Relaxed structures: TaWS4

In TaWS4, one W atom in 4 was replaced by Fe, Nb or Sb. All runs used one cell of 24 atoms, in which the atoms and the lattice relaxed.

Fe substituting for W in TaWS4 (P-6m2), 1 in 4, spin-polarized, relaxed in PBE+D3(BJ) (VASP):
{"group": "P-6m2", "cell": {"a": 6.456, "c": 11.897}, "sites": [["Fe", "1a", 0, 0, 0], ["S", "2g", 0, 0, 0.3669], ["S", "2i", "2/3", "1/3", 0.1303], ["S", "6n", 0.0002, 0.5001, 0.3661], ["S", "6n", 0.1614, 0.3227, 0.1251], ["Ta", "1f", "2/3", "1/3", 0.5], ["Ta", "3k", 0.1669, 0.3338, 0.5], ["W", "3j", 0.5005, 0.001, 0]]}

Nb substituting for W in TaWS4 (P-6m2), 1 in 4, relaxed in PBE+D3(BJ) (VASP):
{"group": "P-6m2", "cell": {"a": 6.499, "c": 12.001}, "sites": [["Nb", "1a", 0, 0, 0], ["S", "2g", 0, 0, 0.3681], ["S", "2i", "2/3", "1/3", 0.1272], ["S", "6n", 0.1694, 0.3388, 0.129], ["S", "6n", 0.5001, 0.0001, 0.3679], ["Ta", "1f", "2/3", "1/3", 0.5], ["Ta", "3k", 0.1666, 0.3333, 0.5], ["W", "3j", 0.002, 0.501, 0]]}

Sb substituting for W in TaWS4 (P-6m2), 1 in 4, relaxed in PBE+D3(BJ) (VASP):
{"group": "P-6m2", "cell": {"a": 6.612, "c": 11.924}, "sites": [["S", "2g", 0, 0, 0.3693], ["S", "2i", "2/3", "1/3", 0.1262], ["S", "6n", 0.1781, 0.3561, 0.1316], ["S", "6n", 0.5003, 0.0006, 0.3686], ["Sb", "1a", 0, 0, 0], ["Ta", "1f", "2/3", "1/3", 0.5], ["Ta", "3k", 0.1676, 0.3352, 0.5], ["W", "3j", 0.0054, 0.5027, 0]]}
